Relaxed structures: IrCo2Al4

Films of IrCo2Al4 with (0001) faces were cut to different thicknesses. Each has the bulk's composition, and bare surfaces. Indices refer to the conventional cell of the ordered crystal (R-3m). The in-plane lattice was held at the bulk's, and all atoms relaxed.

IrCo2Al4 (R-3m), relaxed in r2SCAN+rVV10 (our DFT code):
{"group": "R-3m", "cell": {"a": 4.075, "c": 19.399}, "sites": [["Al", "6c", 0, 0, 0.1311], ["Al", "6c", 0, 0, 0.3845], ["Co", "6c", 0, 0, 0.2542], ["Ir", "3a", 0, 0, 0]]}

IrCo2Al4 (R-3m), relaxed in vdW-DF (SIESTA):
{"group": "R-3m", "cell": {"a": 4.169, "c": 19.901}, "sites": [["Al", "6c", 0, 0, 0.131], ["Al", "6c", 0, 0, 0.3841], ["Co", "6c", 0, 0, 0.2532], ["Ir", "3a", 0, 0, 0]]}

The (0001) surface of IrCo2Al4 (R-3m), 6.5 Å film, relaxed in r2SCAN (our DFT code):
7
Lattice="4.0828 0 0 -2.0414 3.5358 0 0 0 18.0911" pbc="T T F"
Al 2.041 1.179 6.56
Co 0 0 7.481
Al 0 2.357 8.036
Ir 2.041 1.179 9.046
Al 0 0 10.056
Co 0 2.357 10.61
Al 2.041 1.179 11.531

The (0001) surface of IrCo2Al4 (R-3m), 6.5 Å film, relaxed in PBEsol (Quantum ESPRESSO):
7
Lattice="4.0766 0 0 -2.0383 3.5305 0 0 0 18.0911" pbc="T T F"
Al 2.038 1.177 6.553
Co 0 0 7.488
Al 0 2.354 8.038
Ir 2.038 1.177 9.046
Al 0 0 10.053
Co 0 2.354 10.603
Al 2.038 1.177 11.538

The (0001) surface of IrCo2Al4 (R-3m), 6.5 Å film, relaxed in r2SCAN+rVV10 (our DFT code):
7
Lattice="4.075 0 0 -2.0375 3.5291 0 0 0 18.0911" pbc="T T F"
Al 2.038 1.176 6.558
Co 0 0 7.484
Al 0 2.353 8.037
Ir 2.038 1.176 9.046
Al 0 0 10.054
Co 0 2.353 10.607
Al 2.038 1.176 11.533

The (0001) surface of IrCo2Al4 (R-3m), 6.5 Å film, relaxed in vdW-DF (SIESTA):
7
Lattice="4.1687 0 0 -2.0844 3.6102 0 0 0 18.0911" pbc="T T F"
Al 2.084 1.203 6.462
Co 0 0 7.407
Al 0 2.407 8.034
Ir 2.084 1.203 9.046
Al 0 0 10.057
Co 0 2.407 10.684
Al 2.084 1.203 11.629

The (0001) surface of IrCo2Al4 (R-3m), 12.9 Å film, relaxed in r2SCAN (our DFT code):
14
Lattice="4.0828 0 0 -2.0414 3.5358 0 0 0 24.56" pbc="T T F"
Al 2.041 1.179 6.564
Co 0 0 7.468
Al 0 2.357 7.979
Ir 2.041 1.179 9.084
Al 0 0 9.988
Co 0 2.357 10.566
Al 2.041 1.179 11.601
Al 0 2.357 12.958
Co 2.041 1.179 13.994
Al 0 0 14.572
Ir 0 2.357 15.476
Al 2.041 1.179 16.581
Co 0 0 17.092
Al 0 2.357 17.996

The (0001) surface of IrCo2Al4 (R-3m), 12.9 Å film, relaxed in PBEsol (Quantum ESPRESSO):
14
Lattice="4.0766 0 0 -2.0383 3.5305 0 0 0 24.56" pbc="T T F"
Al 2.038 1.177 6.561
Co 0 0 7.478
Al 0 2.354 7.992
Ir 2.038 1.177 9.087
Al 0 0 10.003
Co 0 2.354 10.563
Al 2.038 1.177 11.605
Al 0 2.354 12.955
Co 2.038 1.177 13.997
Al 0 0 14.557
Ir 0 2.354 15.473
Al 2.038 1.177 16.568
Co 0 0 17.082
Al 0 2.354 17.999

The (0001) surface of IrCo2Al4 (R-3m), 12.9 Å film, relaxed in r2SCAN+rVV10 (our DFT code):
14
Lattice="4.075 0 0 -2.0375 3.5291 0 0 0 24.56" pbc="T T F"
Al 2.038 1.176 6.568
Co 0 0 7.478
Al 0 2.353 7.987
Ir 2.038 1.176 9.089
Al 0 0 9.997
Co 0 2.353 10.568
Al 2.038 1.176 11.603
Al 0 2.353 12.957
Co 2.038 1.176 13.992
Al 0 0 14.563
Ir 0 2.353 15.471
Al 2.038 1.176 16.573
Co 0 0 17.082
Al 0 2.353 17.992

The (0001) surface of IrCo2Al4 (R-3m), 12.9 Å film, relaxed in vdW-DF (SIESTA):
14
Lattice="4.1687 0 0 -2.0844 3.6102 0 0 0 24.56" pbc="T T F"
Al 2.084 1.203 6.392
Co 0 0 7.32
Al 0 2.407 7.892
Ir 2.084 1.203 9.013
Al 0 0 9.922
Co 0 2.407 10.544
Al 2.084 1.203 11.585
Al 0 2.407 12.975
Co 2.084 1.203 14.016
Al 0 0 14.638
Ir 0 2.407 15.546
Al 2.084 1.203 16.668
Co 0 0 17.24
Al 0 2.407 18.168

The (0001) surface of IrCo2Al4 (R-3m), 19.4 Å film, relaxed in r2SCAN (our DFT code):
21
Lattice="4.0828 0 0 -2.0414 3.5358 0 0 0 31.0289" pbc="T T F"
Al 2.041 1.179 6.559
Co 0 0 7.455
Al 0 2.357 7.966
Ir 2.041 1.179 9.077
Al 0 0 9.974
Co 0 2.357 10.549
Al 2.041 1.179 11.591
Al 0 2.357 12.961
Co 2.041 1.179 13.968
Al 0 0 14.524
Ir 0 2.357 15.514
Al 2.041 1.179 16.505
Co 0 0 17.061
Al 0 2.357 18.068
Al 0 0 19.438
Co 0 2.357 20.48
Al 2.041 1.179 21.055
Ir 0 0 21.952
Al 0 2.357 23.063
Co 2.041 1.179 23.573
Al 0 0 24.47

The (0001) surface of IrCo2Al4 (R-3m), 19.4 Å film, relaxed in PBEsol (Quantum ESPRESSO):
21
Lattice="4.0766 0 0 -2.0383 3.5305 0 0 0 31.0289" pbc="T T F"
Al 2.038 1.177 6.562
Co 0 0 7.472
Al 0 2.354 7.988
Ir 2.038 1.177 9.086
Al 0 0 9.996
Co 0 2.354 10.554
Al 2.038 1.177 11.601
Al 0 2.354 12.963
Co 2.038 1.177 13.978
Al 0 0 14.517
Ir 0 2.354 15.514
Al 2.038 1.177 16.512
Co 0 0 17.051
Al 0 2.354 18.066
Al 0 0 19.428
Co 0 2.354 20.475
Al 2.038 1.177 21.033
Ir 0 0 21.942
Al 0 2.354 23.041
Co 2.038 1.177 23.557
Al 0 0 24.467

The (0001) surface of IrCo2Al4 (R-3m), 19.4 Å film, relaxed in r2SCAN+rVV10 (our DFT code):
21
Lattice="4.075 0 0 -2.0375 3.5291 0 0 0 31.0289" pbc="T T F"
Al 2.038 1.176 6.569
Co 0 0 7.474
Al 0 2.353 7.982
Ir 2.038 1.176 9.09
Al 0 0 9.991
Co 0 2.353 10.559
Al 2.038 1.176 11.6
Al 0 2.353 12.966
Co 2.038 1.176 13.974
Al 0 0 14.521
Ir 0 2.353 15.514
Al 2.038 1.176 16.508
Co 0 0 17.055
Al 0 2.353 18.063
Al 0 0 19.429
Co 0 2.353 20.469
Al 2.038 1.176 21.038
Ir 0 0 21.939
Al 0 2.353 23.047
Co 2.038 1.176 23.555
Al 0 0 24.46

The (0001) surface of IrCo2Al4 (R-3m), 19.4 Å film, relaxed in vdW-DF (SIESTA):
21
Lattice="4.1687 0 0 -2.0844 3.6102 0 0 0 31.0289" pbc="T T F"
Al 2.084 1.203 6.304
Co 0 0 7.227
Al 0 2.407 7.802
Ir 2.084 1.203 8.927
Al 0 0 9.829
Co 0 2.407 10.452
Al 2.084 1.203 11.496
Al 0 2.407 12.901
Co 2.084 1.203 13.916
Al 0 0 14.503
Ir 0 2.407 15.514
Al 2.084 1.203 16.526
Co 0 0 17.113
Al 0 2.407 18.128
Al 0 0 19.533
Co 0 2.407 20.577
Al 2.084 1.203 21.2
Ir 0 0 22.102
Al 0 2.407 23.226
Co 2.084 1.203 23.802
Al 0 0 24.725
